Relaxed structures: GaF3

One point defect at a time was put into GaF3: Ga vacancy; Cu interstitial. The perfect cell has 32 atoms. Its lattice was held, and the atoms relaxed.

A neutral Cu interstitial in GaF3 (R-3c), 32-atom cell, relaxed in PBE (GPAW):
{"group": "R3", "cell": {"a": 10.177, "c": 13.382}, "sites": [["Cu", "3a", 0, 0, 0.2516], ["F", "9b", 0.0001, 0.3089, 0.7518], ["F", "9b", 0.0185, 0.1645, 0.9223], ["F", "9b", 0.0201, 0.6667, 0.9186], ["F", "9b", 0.0242, 0.856, 0.4135], ["F", "9b", 0.1329, 0.4661, 0.9186], ["F", "9b", 0.1569, 0.6668, 0.4186], ["F", "9b", 0.1646, 0.0186, 0.5815], ["F", "9b", 0.1682, 0.1441, 0.0903], ["Ga", "3a", 0, 0, 0.0053], ["Ga", "3a", 0, 0, 0.4985], ["Ga", "9b", 0.0109, 0.5065, 0.5016], ["Ga", "9b", 0.171, 0.8269, 0.3354]]}
